Relaxed structures from a DFT study of Li on Ga's site in GaAs (F-43m)

They can include metastable forms and reference structures, such as a clean host or a free molecule. Learned potentials proposed many of the starting structures, and made any amorphous part.

A periodic cell (As27Ga26Li, charge -2), relaxed in r2SCAN:
54
Lattice="-8.502 0 8.502 0 8.502 8.502 -8.502 8.502 0" pbc="T T T"
Ga -5.68 2.855 2.824
As -4.253 4.276 4.25
As -7.096 7.098 4.226
As -9.929 9.929 4.236
Ga -2.827 2.854 5.671
Ga -5.678 5.701 5.669
Ga -8.509 8.51 5.651
As -7.079 4.25 7.08
As -9.921 7.086 7.083
As -4.233 7.093 7.093
As -12.763 9.93 7.074
As -7.087 9.922 7.085
As -9.915 12.786 7.088
Ga -8.501 5.659 8.502
Ga -11.351 8.511 8.496
Ga -5.655 8.508 8.506
Ga -14.204 11.308 8.545
Ga -8.504 11.357 8.5
Li -8.486 16.888 8.519
Ga -11.326 14.191 8.564
As -15.655 9.887 9.847
As -9.922 4.251 9.925
As -12.774 7.097 9.91
As -7.082 7.086 9.924
As -9.916 9.921 9.919
As -4.242 9.928 9.93
As -12.764 12.736 9.911
As -7.091 12.787 9.912
As -9.924 15.616 9.913
Ga -11.333 5.701 11.329
Ga -14.212 8.578 11.291
Ga -16.96 11.308 11.299
Ga -14.166 14.153 11.341
Ga -8.572 14.194 11.319
Ga -11.329 16.958 11.325
Ga -8.497 8.509 11.353
Ga -11.346 11.337 11.351
As -15.595 12.736 12.743
As -9.91 7.093 12.775
As -12.748 9.896 12.758
As -7.073 9.928 12.766
As -9.905 12.733 12.77
As -12.751 15.583 12.754
Ga -11.288 8.572 14.219
Ga -14.156 11.338 14.159
Ga -8.546 11.299 14.213
Ga -16.939 14.192 14.184
Ga -11.338 14.152 14.166
Ga -14.177 16.958 14.179
As -12.734 12.733 15.6
As -15.587 15.615 15.586
As -9.837 9.867 15.673
Ga -14.182 14.192 16.937
Ga -11.295 11.3 16.962

A periodic cell (As64Ga63Li, charge -2), relaxed in r2SCAN with forces of up to 0.10 eV/Å left:
128
Lattice="-11.336 0 11.336 0 11.336 11.336 -11.336 11.336 0" pbc="T T T"
As -4.251 4.253 4.249
As -7.089 7.092 4.246
As -9.927 9.922 4.225
As -12.753 12.749 4.224
Ga -11.341 11.335 5.644
Ga -5.669 5.676 5.667
Ga -8.517 8.518 5.653
Ga -5.667 11.338 5.669
Ga -14.159 14.159 5.652
As -7.086 4.253 7.085
As -9.915 7.087 7.084
As -4.248 7.091 7.087
As -12.755 9.917 7.077
As -7.087 9.915 7.086
As -15.588 12.759 7.083
As -9.923 12.751 7.077
As -12.76 15.588 7.084
Ga -8.515 5.657 8.514
Ga -11.342 8.498 8.498
Ga -5.655 8.517 8.516
Ga -14.175 11.332 8.496
Ga -8.5 11.342 8.499
Ga -17.019 14.159 8.513
Ga -11.333 14.174 8.497
Ga -14.156 17.022 8.515
As -9.92 4.228 9.921
As -12.752 7.077 9.92
As -7.085 7.085 9.915
As -15.593 9.918 9.917
As -9.918 9.917 9.918
As -4.227 9.92 9.926
As -18.446 12.749 9.919
As -12.756 12.755 9.916
As -7.078 12.75 9.922
As -15.587 15.588 9.912
As -9.92 15.593 9.919
As -12.749 18.448 9.923
Ga -11.336 5.645 11.337
Ga -14.174 8.498 11.331
Ga -8.499 8.498 11.341
Ga -17.026 11.335 11.332
Ga -11.336 11.337 11.336
Ga -5.646 11.334 11.341
Ga -14.174 14.175 11.339
Ga -8.499 14.174 11.332
Ga -17.007 17 11.34
Ga -11.337 17.027 11.336
Li -11.331 22.633 11.342
Ga -19.866 14.142 11.392
Ga -14.151 19.857 11.399
As -18.446 9.922 12.745
As -21.283 12.721 12.722
As -15.593 12.751 12.749
As -18.416 15.587 12.746
As -15.597 18.406 12.749
As -9.924 18.448 12.748
As -12.735 21.272 12.734
As -12.751 4.227 12.751
As -15.587 7.086 12.757
As -9.919 7.077 12.753
As -12.754 9.917 12.754
As -7.079 9.916 12.756
As -4.226 12.749 12.753
As -9.916 12.755 12.755
As -12.752 15.593 12.752
As -7.086 15.588 12.759
Ga -19.865 11.392 14.143
Ga -22.615 14.141 14.141
Ga -11.4 19.857 14.15
Ga -14.15 22.609 14.149
Ga -14.158 5.657 14.157
Ga -17.018 8.519 14.155
Ga -11.331 8.498 14.174
Ga -14.172 11.341 14.173
Ga -8.498 11.332 14.175
Ga -17.013 14.169 14.174
Ga -11.34 14.174 14.174
Ga -5.655 14.159 14.158
Ga -19.836 16.989 14.173
Ga -14.177 17.005 14.177
Ga -8.517 17.022 14.155
Ga -16.998 19.828 14.176
As -12.757 7.086 15.588
As -15.585 9.915 15.585
As -9.916 9.916 15.594
As -18.414 12.743 15.593
As -12.749 12.75 15.595
As -7.084 12.759 15.588
As -21.263 15.587 15.592
As -15.587 15.578 15.589
As -9.913 15.588 15.586
As -18.422 18.413 15.586
As -12.749 18.406 15.597
As -15.596 21.256 15.596
Ga -14.156 8.518 17.018
Ga -11.332 11.334 17.027
Ga -19.835 14.169 16.995
Ga -14.172 14.168 17.015
Ga -8.514 14.159 17.018
Ga -22.668 17 17.001
Ga -17.004 16.996 17.005
Ga -11.34 16.999 17.008
Ga -19.832 19.828 17.012
Ga -14.176 19.827 16.998
Ga -17.004 22.665 17.004
As -12.746 9.921 18.447
As -15.591 12.742 18.417
As -9.919 12.749 18.446
As -18.42 15.578 18.421
As -12.744 15.586 18.418
As -21.259 18.407 18.412
As -15.584 18.413 18.424
As -18.412 21.256 18.413
Ga -16.994 14.168 19.836
Ga -19.831 17.006 19.832
Ga -14.171 16.989 19.837
Ga -17.01 19.827 19.833
Ga -14.142 11.391 19.868
Ga -11.391 14.14 19.869
Ga -22.609 19.858 19.859
Ga -19.858 22.611 19.859
As -12.719 12.718 21.287
As -15.59 15.586 21.264
As -18.411 18.407 21.26
As -21.274 21.275 21.274
Ga -14.14 14.139 22.617
Ga -19.859 19.858 22.609
Ga -17 16.999 22.669

A periodic cell (As27Ga26Li, charge -1, net moment 1 μB), relaxed in HSE06:
54
Lattice="-8.502 0 8.502 0 8.502 8.502 -8.502 8.502 0" pbc="T T T"
Ga -5.68 2.865 2.824
As -4.258 4.276 4.246
As -7.095 7.103 4.23
As -9.923 9.938 4.239
Ga -2.835 2.864 5.665
Ga -11.335 5.668 5.668
Ga -5.683 5.704 5.665
Ga -8.508 8.518 5.653
As -7.084 4.251 7.078
As -9.92 7.095 7.084
As -4.246 7.098 7.083
As -12.763 9.938 7.08
As -7.086 9.93 7.08
As -9.92 12.779 7.083
Ga -8.504 5.668 8.498
Ga -11.349 8.519 8.496
Ga -5.663 8.515 8.5
Ga -14.215 11.32 8.544
Ga -8.507 11.358 8.497
Ga -11.344 14.191 8.537
Li -8.481 16.884 8.521
As -15.664 9.869 9.841
As -9.924 4.254 9.92
As -12.77 7.103 9.91
As -7.088 7.093 9.918
As -9.922 9.929 9.918
As -4.251 9.937 9.915
As -12.77 12.738 9.913
As -7.095 12.782 9.909
As -9.946 15.583 9.928
Ga -11.338 5.703 11.325
Ga -5.671 5.671 11.332
Ga -8.503 8.516 11.345
Ga -2.829 8.508 11.321
Ga -14.212 8.583 11.293
Ga -16.96 11.321 11.289
Ga -11.35 11.345 11.349
Ga -8.555 14.193 11.332
As -15.592 12.739 12.735
As -9.919 7.097 12.761
As -12.75 9.899 12.756
As -7.087 9.938 12.757
As -9.915 12.735 12.772
As -12.753 15.587 12.751
Ga -5.68 8.507 14.175
Ga -11.293 8.575 14.214
Ga -14.157 11.346 14.156
Ga -8.553 11.309 14.218
Ga -16.964 14.192 14.164
As -12.733 12.735 15.592
As -15.573 15.583 15.563
As -9.834 9.846 15.675
Ga -11.288 11.31 16.957
Ga -14.171 14.192 16.955

A periodic cell (As27Ga26Li, charge -1, net moment 1 μB), relaxed in DD-RSH-CAM:
54
Lattice="-8.502 0 8.502 0 8.502 8.502 -8.502 8.502 0" pbc="T T T"
Ga -5.68 2.867 2.823
As -4.258 4.277 4.246
As -7.094 7.104 4.227
As -9.922 9.94 4.239
Ga -5.681 0.008 5.674
Ga -2.834 2.865 5.665
Ga -11.335 5.668 5.668
Ga -5.683 5.705 5.664
Ga -8.507 8.518 5.653
As -7.083 4.251 7.076
As -9.92 7.095 7.084
As -4.244 7.098 7.081
As -12.763 9.941 7.081
As -7.086 9.93 7.08
As -9.92 12.78 7.083
Ga -8.504 5.666 8.498
Ga -11.349 8.519 8.496
Ga -5.662 8.514 8.5
Ga -14.219 11.317 8.544
Ga -8.506 11.358 8.497
Ga -11.344 14.192 8.537
Li -8.48 16.873 8.522
As -15.674 9.861 9.83
As -9.926 4.253 9.921
As -12.772 7.104 9.912
As -7.089 7.093 9.917
As -9.922 9.93 9.919
As -4.251 9.94 9.915
As -12.771 12.737 9.912
As -7.095 12.784 9.909
As -9.944 15.588 9.925
Ga -11.338 5.704 11.325
Ga -5.671 5.671 11.332
Ga -8.503 8.516 11.345
Ga -2.829 8.511 11.32
Ga -14.216 8.586 11.288
Ga -16.959 11.318 11.286
Ga -8.555 14.195 11.331
Ga -11.351 11.345 11.351
As -15.594 12.739 12.735
As -9.921 7.098 12.763
As -12.75 9.895 12.757
As -7.088 9.94 12.757
As -9.912 12.734 12.773
As -12.753 15.59 12.752
Ga -11.288 8.578 14.219
Ga -14.155 11.346 14.155
Ga -8.554 11.305 14.223
Ga -16.965 14.193 14.165
As -12.732 12.734 15.595
As -15.577 15.588 15.566
As -9.822 9.836 15.686
Ga -11.284 11.306 16.955
Ga -14.172 14.194 16.955

A periodic cell (As27Ga26Li, charge -2), relaxed in HSE06:
54
Lattice="-8.502 0 8.502 0 8.502 8.502 -8.502 8.502 0" pbc="T T T"
Ga -5.68 2.855 2.824
As -4.253 4.276 4.25
As -7.096 7.098 4.226
As -9.929 9.929 4.236
Ga -2.827 2.854 5.671
Ga -5.678 5.701 5.669
Ga -8.509 8.51 5.651
As -7.079 4.25 7.08
As -9.921 7.086 7.083
As -4.233 7.093 7.093
As -12.763 9.93 7.074
As -7.087 9.922 7.085
As -9.915 12.786 7.088
Ga -8.501 5.659 8.502
Ga -11.351 8.511 8.496
Ga -5.655 8.508 8.506
Ga -14.204 11.308 8.545
Ga -8.504 11.357 8.5
Li -8.486 16.888 8.519
Ga -11.326 14.191 8.564
As -15.655 9.887 9.847
As -9.922 4.251 9.925
As -12.774 7.097 9.91
As -7.082 7.086 9.924
As -9.916 9.921 9.919
As -4.242 9.928 9.93
As -12.764 12.736 9.911
As -7.091 12.787 9.912
As -9.924 15.616 9.913
Ga -11.333 5.701 11.329
Ga -14.212 8.578 11.291
Ga -16.96 11.308 11.299
Ga -14.166 14.153 11.341
Ga -8.572 14.194 11.319
Ga -11.329 16.958 11.325
Ga -8.497 8.509 11.353
Ga -11.346 11.337 11.351
As -15.595 12.736 12.743
As -9.91 7.093 12.775
As -12.748 9.896 12.758
As -7.073 9.928 12.766
As -9.905 12.733 12.77
As -12.751 15.583 12.754
Ga -11.288 8.572 14.219
Ga -14.156 11.338 14.159
Ga -8.546 11.299 14.213
Ga -16.939 14.192 14.184
Ga -11.338 14.152 14.166
Ga -14.177 16.958 14.179
As -12.734 12.733 15.6
As -15.587 15.615 15.586
As -9.837 9.867 15.673
Ga -14.182 14.192 16.937
Ga -11.295 11.3 16.962

A periodic cell (As27Ga26Li, charge -1, atomic moments summing to 0.6 μB), relaxed in HSE06:
54
Lattice="-8.502 0 8.502 0 8.502 8.502 -8.502 8.502 0" pbc="T T T"
Ga -5.679 2.865 2.824
As -4.258 4.276 4.246
As -7.094 7.104 4.231
As -9.923 9.938 4.238
Ga -2.835 2.864 5.664
Ga -11.335 5.668 5.668
Ga -5.682 5.704 5.665
Ga -8.508 8.518 5.653
As -7.084 4.252 7.078
As -9.92 7.095 7.083
As -4.246 7.098 7.083
As -12.763 9.939 7.08
As -7.087 9.93 7.08
As -9.921 12.779 7.083
Ga -8.504 5.668 8.498
Ga -11.349 8.519 8.495
Ga -5.663 8.515 8.5
Ga -14.215 11.321 8.543
Ga -8.507 11.358 8.496
Ga -11.345 14.191 8.537
Li -8.481 16.884 8.521
As -15.662 9.871 9.842
As -9.924 4.255 9.92
As -12.769 7.103 9.91
As -7.088 7.092 9.917
As -9.922 9.929 9.918
As -4.251 9.937 9.915
As -12.77 12.738 9.914
As -7.094 12.781 9.909
As -9.948 15.58 9.931
Ga -11.338 5.703 11.325
Ga -5.671 5.67 11.332
Ga -8.503 8.516 11.344
Ga -2.83 8.508 11.321
Ga -14.211 8.584 11.293
Ga -16.96 11.322 11.29
Ga -11.35 11.345 11.349
Ga -8.553 14.192 11.333
As -15.592 12.739 12.736
As -9.919 7.098 12.761
As -12.75 9.899 12.756
As -7.087 9.937 12.757
As -9.915 12.735 12.772
As -12.753 15.586 12.751
Ga -5.68 8.507 14.175
Ga -11.294 8.575 14.213
Ga -14.157 11.346 14.156
Ga -8.552 11.31 14.218
Ga -16.965 14.192 14.164
As -12.733 12.735 15.591
As -15.571 15.581 15.562
As -9.835 9.848 15.674
Ga -11.289 11.311 16.957
Ga -14.17 14.191 16.956

A periodic cell (As27Ga26Li, charge -2), relaxed in DD-RSH-CAM:
54
Lattice="-8.502 0 8.502 0 8.502 8.502 -8.502 8.502 0" pbc="T T T"
As -7.083 7.093 4.229
As -9.919 9.924 4.236
As -4.25 4.253 4.252
Ga -5.67 5.683 5.667
Ga -8.501 8.501 5.657
Ga -11.326 11.335 5.674
As -7.077 4.249 7.076
As -9.918 7.088 7.088
As -4.232 7.092 7.082
As -12.764 9.928 7.081
As -7.086 9.921 7.086
As -9.919 12.776 7.086
Ga -8.502 5.656 8.502
Ga -11.351 8.503 8.505
Ga -5.657 8.502 8.501
Ga -14.2 11.317 8.542
Ga -8.503 11.351 8.503
Ga -11.324 14.193 8.548
Li -8.48 16.895 8.512
As -15.657 9.889 9.84
As -9.927 4.246 9.927
As -12.777 7.094 9.925
As -7.087 7.089 9.92
As -9.918 9.921 9.92
As -4.238 9.926 9.922
As -12.763 12.748 9.907
As -7.087 12.778 9.921
As -9.911 15.616 9.902
Ga -11.337 5.683 11.335
Ga -14.22 8.583 11.294
Ga -16.96 11.308 11.3
Ga -11.345 11.344 11.345
Ga -5.676 11.337 11.327
Ga -14.166 14.165 11.341
Ga -8.555 14.196 11.32
Ga -11.315 16.967 11.314
Ga -8.505 8.503 11.352
As -15.601 12.745 12.741
As -9.927 7.094 12.778
As -12.751 9.904 12.757
As -7.082 9.93 12.767
As -9.905 12.745 12.767
As -12.75 15.601 12.75
Ga -11.292 8.584 14.225
Ga -14.161 11.344 14.162
Ga -8.55 11.31 14.208
Ga -16.96 14.19 14.183
Ga -11.341 14.165 14.165
Ga -14.183 16.971 14.182
As -12.737 12.742 15.603
As -15.591 15.61 15.589
As -9.831 9.871 15.674
Ga -11.298 11.303 16.958
Ga -14.184 14.189 16.957

A periodic cell (As27Ga26Li, charge -1, atomic moments summing to 0.6 μB), relaxed in DD-RSH-CAM:
54
Lattice="-8.502 0 8.502 0 8.502 8.502 -8.502 8.502 0" pbc="T T T"
Ga -5.67 2.838 2.833
As -4.251 4.26 4.247
As -7.081 7.102 4.228
As -9.916 9.928 4.236
Ga -5.688 0.011 5.681
Ga -2.835 2.837 5.664
Ga -11.336 5.675 5.67
Ga -5.668 5.692 5.661
Ga -8.501 8.506 5.655
As -7.08 4.263 7.072
As -9.916 7.096 7.087
As -4.237 7.099 7.075
As -12.762 9.932 7.089
As -7.089 9.927 7.083
As -9.927 12.764 7.078
Ga -5.701 2.836 8.533
Ga -8.508 5.662 8.503
Ga -2.836 5.684 8.521
Ga -11.35 8.504 8.506
Ga -5.66 8.507 8.496
Ga -8.504 11.353 8.5
Li -8.482 16.912 8.505
As -15.664 9.893 9.831
As -9.933 4.253 9.926
As -12.78 7.104 9.928
As -7.093 7.097 9.911
As -9.92 9.927 9.915
As -4.244 9.931 9.911
As -12.766 12.752 9.913
As -7.084 12.765 9.922
As -9.93 15.571 9.921
Ga -11.34 5.692 11.334
Ga -5.675 5.676 11.329
Ga -8.511 8.505 11.345
Ga -2.82 8.504 11.314
Ga -14.227 8.601 11.288
Ga -16.966 11.326 11.298
Ga -11.344 11.349 11.341
Ga -8.529 14.186 11.334
As -15.593 12.748 12.736
As -9.933 7.101 12.772
As -12.756 9.917 12.75
As -7.097 9.934 12.759
As -9.918 12.75 12.764
As -12.757 15.592 12.751
Ga -8.485 5.679 14.165
Ga -11.301 8.594 14.216
Ga -14.165 11.348 14.161
Ga -8.548 11.331 14.207
As -12.74 12.746 15.59
As -15.574 15.562 15.566
As -9.837 9.871 15.663
Ga -11.3 11.319 16.958
Ga -14.172 14.181 16.983
